Ta4CN (P-3)

This crystal was built from Ta4CN (P31m; itself made from Ta2N by substitution) by rearranging the C and N atoms into a pattern of space group P-3.

Quantum ESPRESSO relaxed the cell in PBEsol, with GBRV 1.5 ultrasoft PBEsol pseudopotentials, cutoffs of 50 Ry for the orbitals and 400 Ry for the density, and Gaussian smearing of 0.1 eV. A copy was also relaxed with the machine-learned potential PET-OMat-S.

Computing times, on virtual CPUs of a shared server
Method | k-points | One run
PBEsol (Quantum ESPRESSO) | 7×7×3 | 5.1 min on 8 CPUs
PET-OMat-S | n/a | under 1 s on 1 CPU
One run is the wall time to compute the 18-atom cell from scratch, at fixed geometry with those k-points, plus any analysis of its bands, orbitals and charges, which differs between methods.

The density of states is a broadened average over interpolated bands, and can be 20% or more from the value at the Fermi level itself. The formation energy's elemental references include diamond-cubic C. The k-mesh alone can make changes of about 3% in the density of states, so its trend here is hardly resolved.

The crystal is trigonal (P-3). Its primitive cell in POSCAR format:
Ta4CN
1.0
-2.6557 4.5998 0
-2.6557 -4.5998 0
0 0 9.8047
C N Ta
3 3 12
Direct
0.6667 0.3333 0.2477
0 0 0.4988
0.3333 0.6667 0.7499
0.3333 0.6667 0.2474
0 0 0.9988
0.6667 0.3333 0.7502
0.6637 0.6648 0.3746
0.0011 0.3363 0.3746
0.3352 0.9989 0.3746
0.3356 0.3362 0.1218
0.0007 0.6644 0.1218
0.6638 0.9993 0.1218
0.6644 0.6638 0.8758
0.9993 0.3356 0.8758
0.3362 0.0007 0.8758
0.3363 0.3352 0.623
0.9989 0.6637 0.623
0.6648 0.0011 0.623

Method | Formation energy (eV/atom) | Volume per atom (Å³) | Bulk modulus (GPa) | Density of states within 0.4 eV of E_F (states/eV per atom)
PBEsol | −0.868 | 13.31 | n/a | 0.33
PET-OMat-S | −0.786 | 13.72 | 273 | n/a

It has no band gap in PBEsol, and the states at the Fermi level are mainly Ta d.

At 0 K, PET-OMat-S finds no imaginary vibration in a supercell of 72 atoms. In PBEsol another ordering, of space group P312, lies 10 meV/atom lower.